Computed properties of Mg2PI (P3m1)

This crystal was derived from Cd2PI (P3m1; itself made from ZnS by substitution) by replacing Cd by Mg.

PBE+D3(BJ): plane-wave DFT (VASP), gave the structure
r2SCAN: meta-GGA DFT (GPAW), at the PBE+D3(BJ) geometry
LDA: plane-wave DFT (Quantum ESPRESSO), at the PBE+D3(BJ) geometry

Computing times, on virtual CPUs of a shared server
Method | k-points | One run
PBE+D3(BJ) (VASP) | 10×10×5 | not given
LDA (Quantum ESPRESSO) | 10×10×5 | 1.7 min on 2 CPUs
r2SCAN (GPAW) | 10×10×5 | not given
One run is the wall time to compute the 4-atom cell from scratch, at fixed geometry with those k-points, plus any analysis of its bands, orbitals and charges, which differs between methods.

Spin-orbit coupling is left out of the properties listed below, though the crystal holds I. The formation energy's elemental references include the I2 molecule and orthorhombic P.

{"space_group": "P3m1 (No. 156)", "abc_angstrom": [4.287, 4.287, 7.305], "angles": [90, 90, 120], "sites": [["P", "1b", 0.3333, 0.6667, 0.3979], ["Mg", "1b", 0.3333, 0.6667, 0.0723], ["Mg", "1c", 0.6667, 0.3333, 0.4159], ["I", "1c", 0.6667, 0.3333, 0.8639]]}

Property | Method and value
Band gap (eV) | PBE+D3(BJ) gives 1.23, r2SCAN gives 1.78, LDA gives 1.03
Formation energy (eV/atom) | PBE+D3(BJ) gives −0.681
Volume per atom (Å³) | PBE+D3(BJ) gives 29.07
Harmonic-mean electron mass (m_e) | PBE+D3(BJ) gives 0.201
Highest TO phonon at Γ (cm⁻¹) | PBE+D3(BJ) gives 411

In PBE+D3(BJ) the gap is direct; the valence edge is mainly P p; the conduction edge is mainly I s and Mg s.

At 0 K, PBE+D3(BJ) finds no imaginary vibration at the zone centre.